Relaxed structures: Ru2IrAg

Biaxial strain was applied to Ru2IrAg in the (001) plane. Positive strain is tensile. Indices refer to the conventional cell of the ordered crystal (Pmm2). On the hexagonal axes of the simpler crystal in which Ag and Ir aren't told apart, (001) is of the type {10-10}. The atoms and the rest of the lattice relaxed, so that the only stress is the imposed one.

Ru2IrAg (Pmm2), -1% biaxial strain in the (001) plane, relaxed in PBEsol (VASP):
{"group": "Pmm2", "cell": {"a": 2.686, "b": 17.534, "c": 4.817}, "sites": [["Ag", "1b", 0, 0.5, 0.9906], ["Ag", "1c", 0.5, 0, 0.5013], ["Ag", "2g", 0, 0.2492, 0.9995], ["Ir", "1a", 0, 0, 0.0143], ["Ir", "1d", 0.5, 0.5, 0.4923], ["Ir", "2h", 0.5, 0.2538, 0.4991], ["Ru", "2g", 0, 0.1331, 0.3694], ["Ru", "2g", 0, 0.3772, 0.3207], ["Ru", "2h", 0.5, 0.1182, 0.8437], ["Ru", "2h", 0.5, 0.3747, 0.8017]]}

Ru2IrAg (Pmm2), -0.5% biaxial strain in the (001) plane, relaxed in PBEsol (VASP):
{"group": "Pmm2", "cell": {"a": 2.699, "b": 17.623, "c": 4.793}, "sites": [["Ag", "1b", 0, 0.5, 0.9882], ["Ag", "1c", 0.5, 0, 0.5016], ["Ag", "2g", 0, 0.2492, 0.9983], ["Ir", "1a", 0, 0, 0.0144], ["Ir", "1d", 0.5, 0.5, 0.4901], ["Ir", "2h", 0.5, 0.2541, 0.4981], ["Ru", "2g", 0, 0.1336, 0.3716], ["Ru", "2g", 0, 0.3774, 0.3197], ["Ru", "2h", 0.5, 0.118, 0.8464], ["Ru", "2h", 0.5, 0.3748, 0.802]]}

Ru2IrAg (Pmm2), +0.5% biaxial strain in the (001) plane, relaxed in PBEsol (VASP):
{"group": "Pmm2", "cell": {"a": 2.726, "b": 17.8, "c": 4.747}, "sites": [["Ag", "1b", 0, 0.5, 0.9834], ["Ag", "1c", 0.5, 0, 0.5026], ["Ag", "2g", 0, 0.2493, 0.9959], ["Ir", "1a", 0, 0, 0.0146], ["Ir", "1d", 0.5, 0.5, 0.4856], ["Ir", "2h", 0.5, 0.2547, 0.496], ["Ru", "2g", 0, 0.1346, 0.3759], ["Ru", "2g", 0, 0.3778, 0.3178], ["Ru", "2h", 0.5, 0.1175, 0.8524], ["Ru", "2h", 0.5, 0.3748, 0.8022]]}

Ru2IrAg (Pmm2), +1% biaxial strain in the (001) plane, relaxed in PBEsol (VASP):
{"group": "Pmm2", "cell": {"a": 2.74, "b": 17.888, "c": 4.725}, "sites": [["Ag", "1b", 0, 0.5, 0.9809], ["Ag", "1c", 0.5, 0, 0.5034], ["Ag", "2g", 0, 0.2493, 0.9946], ["Ir", "1a", 0, 0, 0.015], ["Ir", "1d", 0.5, 0.5, 0.4831], ["Ir", "2h", 0.5, 0.2551, 0.4949], ["Ru", "2g", 0, 0.1352, 0.3781], ["Ru", "2g", 0, 0.378, 0.3167], ["Ru", "2h", 0.5, 0.1173, 0.8559], ["Ru", "2h", 0.5, 0.3749, 0.8019]]}

Ru2IrAg (Pmm2), +1% biaxial strain in the (001) plane, other dimensions held, relaxed in PBEsol (VASP):
{"group": "Pmm2", "cell": {"a": 2.74, "b": 17.888, "c": 4.77}, "sites": [["Ag", "1b", 0, 0.5, 0.9827], ["Ag", "1c", 0.5, 0, 0.501], ["Ag", "2g", 0, 0.2493, 0.9958], ["Ir", "1a", 0, 0, 0.0137], ["Ir", "1d", 0.5, 0.5, 0.485], ["Ir", "2h", 0.5, 0.2553, 0.4959], ["Ru", "2g", 0, 0.1354, 0.3795], ["Ru", "2g", 0, 0.3781, 0.3177], ["Ru", "2h", 0.5, 0.1171, 0.8529], ["Ru", "2h", 0.5, 0.3749, 0.8003]]}
